Relaxed structures: PbS

One point defect at a time was put into PbS: S vacancy; F interstitial. The perfect cell has 36 atoms. Its lattice was held, and the atoms relaxed.

PbS (P63mc), relaxed in r2SCAN+rVV10 (VASP):
{"group": "P6_3mc", "cell": {"a": 4.088, "c": 7.461}, "sites": [["Pb", "2a", 0, 0, 0.0168], ["S", "2b", "1/3", "2/3", 0.804]]}

A neutral S vacancy in PbS (P63mc), 36-atom cell, relaxed in r2SCAN+rVV10 (VASP):
{"group": "R3m", "cell": {"a": 12.265, "c": 22.382}, "sites": [["Pb", "9b", 0.2075, 0.1038, 0.9498], ["Pb", "9b", 0.2127, 0.1063, 0.7844], ["Pb", "9b", 0.2196, 0.1098, 0.2829], ["Pb", "9b", 0.2207, 0.4414, 0.1186], ["Pb", "9b", 0.2214, 0.4428, 0.2841], ["Pb", "9b", 0.2222, 0.1111, 0.1159], ["S", "3a", 0, 0, 0.2065], ["S", "3a", 0, 0, 0.5465], ["S", "9b", 0.1028, 0.5514, 0.0518], ["S", "9b", 0.1102, 0.5551, 0.3756], ["S", "9b", 0.1105, 0.5552, 0.7093], ["S", "18c", 0.0021, 0.3404, 0.5463]]}

A neutral S vacancy in PbS (P63mc), 36-atom cell, relaxed in rev-vdW-DF2 (VASP):
{"group": "R3m", "cell": {"a": 12.309, "c": 22.238}, "sites": [["Pb", "9b", 0.2094, 0.1047, 0.9519], ["Pb", "9b", 0.2133, 0.1066, 0.7854], ["Pb", "9b", 0.2205, 0.1103, 0.2855], ["Pb", "9b", 0.2211, 0.4422, 0.1202], ["Pb", "9b", 0.2214, 0.4428, 0.2853], ["Pb", "9b", 0.2221, 0.1111, 0.1188], ["S", "3a", 0, 0, 0.2058], ["S", "3a", 0, 0, 0.5449], ["S", "9b", 0.1037, 0.5518, 0.0493], ["S", "9b", 0.108, 0.554, 0.3731], ["S", "9b", 0.1096, 0.5548, 0.7081], ["S", "18c", 0.0029, 0.3408, 0.5441]]}

A neutral S vacancy in PbS (P63mc), 36-atom cell, relaxed in vdW-DF-C09 (SIESTA) (doubtful: this method may have relaxed the cell to another structure than the given one):
{"group": "R3m", "cell": {"a": 12.249, "c": 22.095}, "sites": [["Pb", "9b", 0.2093, 0.1047, 0.9538], ["Pb", "9b", 0.2121, 0.1061, 0.7887], ["Pb", "9b", 0.2199, 0.11, 0.2896], ["Pb", "9b", 0.2212, 0.4424, 0.1238], ["Pb", "9b", 0.2214, 0.4427, 0.2888], ["Pb", "9b", 0.2221, 0.1111, 0.1219], ["S", "3a", 0, 0, 0.2032], ["S", "3a", 0, 0, 0.5415], ["S", "9b", 0.104, 0.552, 0.0458], ["S", "9b", 0.1077, 0.5539, 0.3699], ["S", "9b", 0.1085, 0.5543, 0.7048], ["S", "18c", 0.0028, 0.3408, 0.5402]]}

A neutral F interstitial in PbS (P63mc), 36-atom cell, relaxed in r2SCAN+rVV10 (VASP):
{"group": "R3m", "cell": {"a": 12.265, "c": 22.382}, "sites": [["F", "3a", 0, 0, 0.324], ["Pb", "9b", 0.216, 0.108, 0.6287], ["Pb", "9b", 0.2171, 0.1086, 0.2969], ["Pb", "9b", 0.2203, 0.1101, 0.7935], ["Pb", "9b", 0.2203, 0.1101, 0.9596], ["Pb", "9b", 0.2207, 0.4414, 0.1285], ["Pb", "9b", 0.2213, 0.4426, 0.7925], ["S", "3a", 0, 0, 0.1904], ["S", "3a", 0, 0, 0.5286], ["S", "3a", 0, 0, 0.8799], ["S", "9b", 0.0847, 0.5423, 0.0387], ["S", "9b", 0.108, 0.216, 0.7034], ["S", "9b", 0.1091, 0.2183, 0.0335], ["S", "18c", 0.0014, 0.3367, 0.8679]]}

A neutral F interstitial in PbS (P63mc), 36-atom cell, relaxed in rev-vdW-DF2 (VASP):
{"group": "R3m", "cell": {"a": 12.309, "c": 22.238}, "sites": [["F", "3a", 0, 0, 0.3226], ["Pb", "9b", 0.2186, 0.1093, 0.2936], ["Pb", "9b", 0.2189, 0.1095, 0.791], ["Pb", "9b", 0.2191, 0.1096, 0.6259], ["Pb", "9b", 0.2212, 0.1106, 0.9575], ["Pb", "9b", 0.2213, 0.4426, 0.1262], ["Pb", "9b", 0.2215, 0.443, 0.7906], ["S", "3a", 0, 0, 0.1904], ["S", "3a", 0, 0, 0.5326], ["S", "3a", 0, 0, 0.8819], ["S", "9b", 0.0879, 0.544, 0.0423], ["S", "9b", 0.1077, 0.2154, 0.7049], ["S", "9b", 0.1099, 0.2198, 0.0359], ["S", "18c", 0.0016, 0.3307, 0.2042]]}

A neutral F interstitial in PbS (P63mc), 36-atom cell, relaxed in vdW-DF-C09 (SIESTA) (doubtful: this method may have relaxed the cell to another structure than the given one):
{"group": "R3m", "cell": {"a": 12.249, "c": 22.095}, "sites": [["F", "3a", 0, 0, 0.3289], ["Pb", "9b", 0.2163, 0.1081, 0.2905], ["Pb", "9b", 0.2165, 0.1082, 0.7903], ["Pb", "9b", 0.2196, 0.1098, 0.6228], ["Pb", "9b", 0.221, 0.4419, 0.623], ["Pb", "9b", 0.2218, 0.4436, 0.7886], ["Pb", "9b", 0.2222, 0.4444, 0.1221], ["S", "3a", 0, 0, 0.1955], ["S", "3a", 0, 0, 0.5363], ["S", "3a", 0, 0, 0.8836], ["S", "9b", 0.089, 0.5445, 0.0445], ["S", "9b", 0.1083, 0.2166, 0.7063], ["S", "9b", 0.1108, 0.2216, 0.0377], ["S", "18c", 0.0012, 0.3312, 0.2057]]}
